Relaxed structures: TiCuAl

One point defect at a time was put into TiCuAl: Ti vacancy (next to 5 Al, 7 Cu and 4 Ti); Cu-on-Ti antisite (next to 5 Al, 7 Cu and 4 Ti). The perfect cell has 36 atoms. Its lattice was held, and the atoms relaxed.

TiCuAl (Amm2), spin-polarized, relaxed in r2SCAN+D3(BJ)-ATM:
{"group": "Amm2", "cell": {"a": 8.032, "b": 5.035, "c": 8.499}, "sites": [["Al", "4c", 0.2375, 0, 0.3303], ["Al", "4e", 0.5, 0.2436, 0.9291], ["Cu", "2a", 0, 0, 0.5063], ["Cu", "2b", 0.5, 0, 0.1735], ["Cu", "4d", 0, 0.2402, 0.7482], ["Ti", "4c", 0.1798, 0, 0.9994], ["Ti", "4c", 0.3077, 0, 0.6724]]}

A neutral Ti vacancy (next to 5 Al, 7 Cu and 4 Ti) in TiCuAl (Amm2), 36-atom cell, spin-polarized, relaxed in r2SCAN:
35
Lattice="8.0663 0 0 0 0 8.5339 0 -7.5845 -4.2669" pbc="T T T"
Ti 2.467 -5.057 -2.806
Ti 5.585 -5.067 -2.801
Cu 8.05 -6.247 -2.123
Cu 8.064 -3.84 -2.149
Al 4.018 -6.294 -0.61
Al 4.025 -3.824 -0.605
Al 4.046 -1.23 -0.595
Ti 1.465 -5.067 -0.01
Ti 6.613 -5.055 -0.001
Ti 6.709 0 -0.001
Cu 8.058 -2.558 0.055
Cu 4.026 -5.062 1.481
Ti 2.467 -2.528 1.461
Ti 5.585 -2.517 1.466
Cu 4.085 0 1.484
Cu 8.059 -6.358 2.102
Cu 8.064 -3.745 2.118
Cu 8.05 -1.337 2.144
Al 6.147 -5.055 2.822
Al 1.909 -5.045 2.819
Al 1.91 0 2.751
Al 6.159 0 2.84
Al 4.046 -6.354 3.671
Al 4.025 -3.761 3.662
Al 4.018 -1.291 3.657
Cu 8.058 -5.026 4.322
Ti 1.465 -2.517 4.257
Ti 6.613 -2.53 4.266
Cu 0.025 0 4.32
Cu 4.026 -2.522 5.748
Ti 2.45 0 5.756
Ti 5.578 0 5.758
Cu 8.059 -1.226 6.369
Al 1.909 -2.539 7.086
Al 6.147 -2.529 7.089

A neutral Ti vacancy (next to 5 Al, 7 Cu and 4 Ti) in TiCuAl (Amm2), 36-atom cell, spin-polarized, relaxed in PBEsol:
35
Lattice="8.0064 0 0 0 0 8.4733 0 -7.5599 -4.2367" pbc="T T T"
Ti 2.419 -5.059 -2.797
Ti 5.561 -5.052 -2.784
Cu 7.985 -6.228 -2.106
Cu 7.999 -3.834 -2.141
Al 3.982 -6.273 -0.584
Al 3.995 -3.815 -0.587
Al 4.041 -1.224 -0.579
Ti 1.447 -5.046 -0.019
Ti 6.568 -5.043 -0.006
Cu 8.002 -2.549 0.046
Ti 2.419 -2.501 1.439
Cu 3.996 -5.041 1.478
Ti 5.561 -2.508 1.453
Cu 4.049 0 1.484
Cu 8.004 -6.335 2.087
Cu 7.999 -3.726 2.095
Cu 7.985 -1.332 2.131
Al 1.896 0 2.743
Al 1.904 -5.017 2.784
Al 6.1 -5.039 2.795
Al 6.102 0 2.806
Al 4.041 -6.336 3.658
Al 3.995 -3.745 3.65
Al 3.982 -1.287 3.652
Ti 1.447 -2.514 4.217
Ti 6.568 -2.517 4.231
Cu 8.002 -5.011 4.282
Cu 0.012 0 4.294
Cu 3.996 -2.519 5.714
Ti 2.403 0 5.734
Ti 5.544 0 5.718
Cu 8.004 -1.225 6.324
Al 1.904 -2.543 7.02
Al 6.1 -2.521 7.032
Ti 6.693 0 8.458

A neutral Ti vacancy (next to 5 Al, 7 Cu and 4 Ti) in TiCuAl (Amm2), 36-atom cell, spin-polarized, relaxed in r2SCAN+D3(BJ)-ATM:
35
Lattice="8.0318 0 0 0 0 8.4994 0 -7.5524 -4.2497" pbc="T T T"
Ti 2.455 -5.038 -2.797
Ti 5.56 -5.045 -2.79
Cu 8.015 -6.223 -2.117
Cu 8.03 -3.823 -2.14
Al 4 -6.267 -0.607
Al 4.008 -3.808 -0.603
Al 4.029 -1.225 -0.593
Ti 1.458 -5.046 -0.009
Ti 6.585 -5.033 -0.001
Ti 6.685 0 0
Cu 8.025 -2.545 0.054
Cu 4.008 -5.041 1.475
Ti 2.455 -2.514 1.453
Ti 5.56 -2.507 1.46
Cu 4.066 0 1.477
Cu 8.026 -6.332 2.096
Cu 8.03 -3.729 2.109
Cu 8.015 -1.329 2.133
Al 1.903 0 2.738
Al 1.902 -5.024 2.808
Al 6.12 -5.034 2.811
Al 6.131 0 2.829
Al 4.008 -3.745 3.647
Al 4 -1.285 3.643
Al 4.029 -6.328 3.657
Ti 1.458 -2.506 4.241
Ti 6.585 -2.519 4.249
Cu 8.025 -5.008 4.304
Cu 0.024 0 4.302
Cu 4.008 -2.512 5.725
Ti 2.438 0 5.736
Ti 5.553 0 5.734
Cu 8.026 -1.22 6.345
Al 1.902 -2.528 7.058
Al 6.12 -2.518 7.06

A neutral Cu-on-Ti antisite (next to 5 Al, 7 Cu and 4 Ti) in TiCuAl (Amm2), 36-atom cell, spin-polarized, relaxed in r2SCAN:
36
Lattice="8.0663 0 0 0 0 8.5339 0 -7.5845 -4.2669" pbc="T T T"
Ti 2.474 -5.059 -2.8
Ti 5.565 -5.062 -2.798
Cu 8.059 -6.267 -2.158
Cu 0.006 -3.84 -2.148
Al 4.02 -6.29 -0.615
Al 4.025 -3.82 -0.597
Al 4.034 -1.231 -0.602
Ti 1.469 -5.064 -0.01
Ti 6.63 -5.059 -0.005
Cu 1.519 0 0.009
Ti 6.631 0 0
Cu 0 -2.534 0.056
Cu 4.018 -5.071 1.486
Ti 2.474 -2.526 1.467
Ti 5.565 -2.522 1.469
Cu 4.055 0 1.478
Cu 0.003 -6.378 2.131
Cu 0.006 -3.745 2.119
Cu 8.059 -1.317 2.109
Al 1.908 -5.058 2.824
Al 6.15 -5.052 2.818
Al 1.907 0 2.757
Al 6.156 0 2.836
Al 4.034 -6.353 3.665
Al 4.025 -3.765 3.67
Al 4.02 -1.295 3.652
Cu 0 -5.051 4.323
Ti 1.469 -2.52 4.257
Ti 6.63 -2.525 4.261
Cu 0.023 0 4.32
Ti 2.461 0 5.737
Cu 4.018 -2.514 5.753
Ti 5.552 0 5.752
Cu 0.003 -1.206 6.398
Al 1.908 -2.526 7.091
Al 6.15 -2.532 7.085

A neutral Cu-on-Ti antisite (next to 5 Al, 7 Cu and 4 Ti) in TiCuAl (Amm2), 36-atom cell, spin-polarized, relaxed in PBEsol:
36
Lattice="8.0064 0 0 0 0 8.4733 0 -7.5599 -4.2367" pbc="T T T"
Ti 2.43 -5.061 -2.79
Ti 5.534 -5.045 -2.781
Cu 7.994 -6.251 -2.141
Cu 8.005 -3.838 -2.14
Al 3.989 -6.268 -0.592
Al 3.997 -3.811 -0.578
Al 4.031 -1.225 -0.587
Ti 1.451 -5.039 -0.018
Ti 6.593 -5.049 -0.011
Cu 0.003 -2.525 0.047
Cu 1.496 0 0.011
Ti 2.43 -2.498 1.447
Cu 3.99 -5.051 1.481
Ti 5.534 -2.515 1.456
Cu 4.016 0 1.476
Cu 0.008 -6.356 2.118
Cu 8.005 -3.722 2.097
Cu 7.994 -1.309 2.096
Al 1.904 -5.026 2.786
Al 6.103 -5.036 2.79
Al 1.892 0 2.761
Al 6.098 0 2.801
Al 4.031 -6.335 3.649
Al 3.989 -1.292 3.645
Al 3.997 -3.748 3.659
Ti 1.451 -2.521 4.219
Ti 6.593 -2.511 4.226
Cu 0.003 -5.034 4.284
Cu 0.006 0 4.298
Cu 3.99 -2.509 5.718
Ti 2.414 0 5.715
Ti 5.511 0 5.712
Cu 0.008 -1.204 6.354
Al 1.904 -2.534 7.022
Al 6.103 -2.524 7.026
Ti 6.615 0 8.459

A neutral Cu-on-Ti antisite (next to 5 Al, 7 Cu and 4 Ti) in TiCuAl (Amm2), 36-atom cell, spin-polarized, relaxed in r2SCAN+D3(BJ)-ATM:
36
Lattice="8.0318 0 0 0 0 8.4994 0 -7.5524 -4.2497" pbc="T T T"
Ti 2.462 -5.038 -2.789
Ti 5.54 -5.041 -2.787
Cu 8.025 -6.242 -2.15
Cu 0.005 -3.824 -2.139
Al 4.004 -6.263 -0.612
Al 4.008 -3.804 -0.594
Al 4.018 -1.226 -0.599
Ti 1.462 -5.044 -0.009
Ti 6.603 -5.036 -0.006
Cu 1.513 0 0.008
Ti 6.605 0 0
Cu 0 -2.522 0.055
Cu 4.001 -5.049 1.48
Ti 2.462 -2.514 1.461
Ti 5.54 -2.512 1.463
Cu 4.037 0 1.471
Cu 0.003 -6.351 2.122
Cu 0.005 -3.729 2.11
Cu 8.025 -1.31 2.099
Al 1.901 0 2.747
Al 1.901 -5.037 2.813
Al 6.122 -5.032 2.807
Al 6.129 0 2.824
Al 4.004 -1.289 3.638
Al 4.018 -6.327 3.651
Al 4.008 -3.748 3.655
Ti 1.462 -2.508 4.241
Ti 6.603 -2.517 4.244
Cu 0 -5.03 4.305
Cu 0.022 0 4.302
Cu 4.001 -2.504 5.73
Ti 2.45 0 5.715
Ti 5.529 0 5.728
Cu 0.003 -1.201 6.372
Al 1.901 -2.515 7.063
Al 6.122 -2.521 7.056
